Relaxed structures: Rh2Co3

In Rh2Co3, every Rh atom was replaced by Ni, Ag or Ir. Each began in the structure of Rh2Co3, and the atoms and the lattice relaxed within its symmetry.

Ir2Co3 (I4/mmm), spin-polarized, relaxed in PBEsol (VASP):
{"group": "I4/mmm", "cell": {"a": 2.636, "c": 17.246}, "sites": [["Co", "2a", 0, 0, 0], ["Co", "4e", 0, 0, 0.4095], ["Ir", "4e", 0, 0, 0.1941]]}

Ni2Co3 (I4/mmm), held on the lattice of Rh2Co3, spin-polarized, relaxed in PBEsol (VASP):
{"group": "I4/mmm", "cell": {"a": 2.597, "c": 17.389}, "sites": [["Co", "2a", 0, 0, 0], ["Co", "4e", 0, 0, 0.4011], ["Ni", "4e", 0, 0, 0.1984]]}
